Relaxed structures: IrCo

The outermost plane of Ir on both faces of a (001) film of IrCo was replaced by Al, Ru or Pt. The film has 8 atoms in its cell. They relaxed, at the in-plane lattice that an earlier step gave it.

A (001) film of IrCo, about 9 Å thick ({311} on the underlying cubic axes), spin-polarized, relaxed in PBEsol (VASP):
8
Lattice="2.6341 0 0 -1.3171 4.2955 0 0 0 20.4942" pbc="T T F"
Ir 1.317 2.768 6.627
Co 1.317 0.392 7.494
Co 0 2.282 8.627
Ir 1.317 4.255 9.676
Ir 1.317 1.906 10.818
Co 0 3.879 11.867
Co 0 1.473 13
Ir 1.317 3.393 13.867

A (001) film of IrCo, about 9 Å thick ({311} on the underlying cubic axes), with Al for the outermost Ir, spin-polarized, relaxed in PBEsol (VASP):
8
Lattice="2.6341 0 0 -1.3171 4.2955 0 0 0 20.2563" pbc="T T F"
Al 1.317 2.873 6.628
Co 1.317 0.463 7.435
Co 0 2.299 8.572
Ir 1.317 4.263 9.479
Ir 1.317 1.898 10.778
Co 0 3.862 11.685
Co 0 1.403 12.821
Al 1.317 3.288 13.628

A (001) film of IrCo, about 9 Å thick ({311} on the underlying cubic axes), with Ru for the outermost Ir, spin-polarized, relaxed in PBEsol (VASP):
8
Lattice="2.6341 0 0 -1.3171 4.2955 0 0 0 20.2563" pbc="T T F"
Ru 1.317 2.792 6.549
Co 1.317 0.4 7.402
Co 0 2.29 8.495
Ir 1.317 4.252 9.553
Ir 1.317 1.909 10.703
Co 0 3.871 11.761
Co 0 1.465 12.854
Ru 1.317 3.369 13.708

A (001) film of IrCo, about 9 Å thick ({311} on the underlying cubic axes), with Pt for the outermost Ir, spin-polarized, relaxed in PBEsol (VASP):
8
Lattice="2.6341 0 0 -1.3171 4.2955 0 0 0 20.2563" pbc="T T F"
Pt 1.317 2.752 6.382
Co 1.317 0.382 7.413
Co 0 2.279 8.47
Ir 1.317 4.248 9.566
Ir 1.317 1.913 10.691
Co 0 3.882 11.786
Co 0 1.483 12.843
Pt 1.317 3.409 13.874
